Crystal record: Ti4CuBi2 (I4/mcm)

The starting structure is a calculated one, made by putting other elements into a structure from the Materials Project or the Crystallography Open Database and relaxing it with the learned potential PET-OMat.

The geometry is from r2SCAN (our DFT code, 500 eV cutoff) under symmetry constraints. Single-point runs followed with the hybrid HSE06 (our DFT code). Values from PBEsol (our DFT code) and the machine-learned potential PET-MAD-S 1.6 follow a separate relaxation.

Computing times, on virtual CPUs of a shared AMD EPYC server
Method | k-points | One run
r2SCAN (our DFT code) | 7×7×7 | 2.1 min on 1 CPU
r2SCAN (VASP) | 7×7×7 | not given
PBEsol (our DFT code) | 7×7×7 | 64 s on 1 CPU
HSE06 (our DFT code) | 7×7×7 | 66 s on 16 CPUs
HISS (our DFT code) | 7×7×7 | 75 s on 16 CPUs
PET-MAD-S 1.6 | n/a | under 1 s on 1 CPU
One run is the wall time to compute the 14-atom cell from scratch, at fixed geometry with those k-points, plus any analysis of its bands, orbitals and charges, which differs between methods.

HSE06 tends to make a metal's bands too wide and its moments too large, so a GGA is often nearer to measurement. The density of states is a broadened average over interpolated bands, and can be 20% or more from the value at the Fermi level itself. The k-mesh alone can make changes of about 3% in the density of states, so its trend here is hardly resolved.

Property | r2SCAN | HSE06 | PBEsol | PET-MAD-S 1.6
Formation energy (eV/atom) | −0.198 | n/a | −0.203 | −0.200
Volume per atom (Å³) | 19.50 | n/a | 18.90 | 19.55
Bulk modulus (GPa) | n/a | n/a | 93 | 87
Density of states within 0.4 eV of E_F (states/eV per atom) | 1.15 | 0.82 | 1.24 | n/a
Shear modulus (GPa) | n/a | n/a | 41 | 39
Debye temperature from elasticity (K) | n/a | n/a | 274 | 270
Highest phonon at Γ (cm⁻¹) | n/a | n/a | 322 | 307

It has no band gap in r2SCAN, and the states at the Fermi level are mainly Ti d. It has none in HSE06 or HISS either.

At 0 K, PBEsol finds no imaginary vibration at the zone centre.

The crystal is tetragonal, I4/mcm (No. 140), with a = 10.643 Å, c = 4.821 Å. Its sites are Ti 16k (0.0813, 0.2017, 0); Cu 4a (0, 0, 1/4); Bi 8h (0.3573, 0.1427, 0).